Relaxed structures: Sn2S3Se

In Sn2S3Se, one Se atom in 4 was replaced by Cl, I or Bi. All runs used one cell of 24 atoms, in which the atoms and the lattice relaxed.

Cl substituting for Se in Sn2S3Se (P3m1), 1 in 4, relaxed in PBE+D3(BJ) (GPAW):
{"group": "P3m1", "cell": {"a": 7.425, "c": 11.7}, "sites": [["Cl", "1a", 0, 0, 0.2473], ["S", "1b", "1/3", "2/3", 0.7449], ["S", "1c", "2/3", "1/3", 0.5169], ["S", "1c", "2/3", "1/3", 0.9955], ["S", "3d", 0.1644, 0.3287, 0.506], ["S", "3d", 0.1669, 0.3339, 0.9961], ["S", "3d", 0.3322, 0.1661, 0.7461], ["Se", "3d", 0.5004, 0.0008, 0.2421], ["Sn", "1a", 0, 0, 0.8715], ["Sn", "1b", "1/3", "2/3", 0.3802], ["Sn", "3d", 0, 0.5, 0.8703], ["Sn", "3d", 0.3453, 0.1726, 0.3873]]}

I substituting for Se in Sn2S3Se (P3m1), 1 in 4, relaxed in PBE+D3(BJ) (GPAW):
{"group": "P3m1", "cell": {"a": 7.457, "c": 11.936}, "sites": [["I", "1a", 0, 0, 0.2236], ["S", "1b", "1/3", "2/3", 0.7434], ["S", "1c", "2/3", "1/3", 0.5216], ["S", "1c", "2/3", "1/3", 0.9888], ["S", "3d", 0.1656, 0.3311, 0.5105], ["S", "3d", 0.168, 0.3361, 0.9884], ["S", "3d", 0.3325, 0.1662, 0.7447], ["Se", "3d", 0.5017, 0.0033, 0.2526], ["Sn", "1a", 0, 0, 0.8668], ["Sn", "1b", "1/3", "2/3", 0.3854], ["Sn", "3d", 0.3453, 0.1726, 0.3949], ["Sn", "3d", 0.5002, 0.0003, 0.8657]]}

Bi substituting for Se in Sn2S3Se (P3m1), 1 in 4, relaxed in PBE+D3(BJ) (GPAW):
{"group": "P3m1", "cell": {"a": 7.372, "c": 12.021}, "sites": [["Bi", "1a", 0, 0, 0.2081], ["S", "1b", "1/3", "2/3", 0.7493], ["S", "1c", "2/3", "1/3", 0.5109], ["S", "1c", "2/3", "1/3", 0.9944], ["S", "3d", 0.1659, 0.3318, 0.9935], ["S", "3d", 0.1728, 0.3457, 0.5135], ["S", "3d", 0.3343, 0.1671, 0.7469], ["Se", "3d", 0.5008, 0.0016, 0.246], ["Sn", "1a", 0, 0, 0.8667], ["Sn", "1b", "1/3", "2/3", 0.38], ["Sn", "3d", 0.3299, 0.1649, 0.3936], ["Sn", "3d", 0.5008, 0.0016, 0.87]]}
